Crystal record: Hf3Pd2Si3 (Cmcm)

This crystal was modelled from Hf3Ni2Si3 (Cmcm) by replacing Ni by Pd.

Method
The geometry is from PBE (VASP, 450 eV cutoff) under symmetry constraints. Values from the machine-learned potential SevenNet-0 follow a separate relaxation.

Computing times, on virtual CPUs of a shared server
Method | k-points | One run
PBE (VASP) | 9×9×3 | 2.1 min on 8 CPUs
SevenNet-0 | n/a | under 1 s on 1 CPU
One run is the wall time to compute the 16-atom cell from scratch, at fixed geometry with those k-points, plus any analysis of its bands, orbitals and charges, which differs between methods.

The density of states is a broadened average over interpolated bands, and can be 20% or more from the value at the Fermi level itself.

Properties
Property | PBE | SevenNet-0
Formation energy (eV/atom) | −0.883 | −0.879
Volume per atom (Å³) | 16.63 | 16.76
Bulk modulus (GPa) | n/a | 159
Density of states within 0.4 eV of E_F (states/eV per atom) | 0.39 | n/a

It has no band gap in PBE.

Stability
At 0 K, SevenNet-0 finds no imaginary vibration in a supercell of 64 atoms.

Structure
data_Hf3Pd2Si3
_symmetry_space_group_name_H-M 'Cmcm'
_symmetry_Int_Tables_number 63
_cell_length_a 3.914
_cell_length_b 10.403
_cell_length_c 13.069
_cell_angle_alpha 90
_cell_angle_beta 90
_cell_angle_gamma 90
loop_
_atom_site_label
_atom_site_fract_x
_atom_site_fract_y
_atom_site_fract_z
Si1 0 0.1535 0.25
Si2 0 0.0989 0.5421
Pd1 0 0.2764 0.0857
Hf1 0 0.1363 0.75
Hf2 0 0.565 0.1219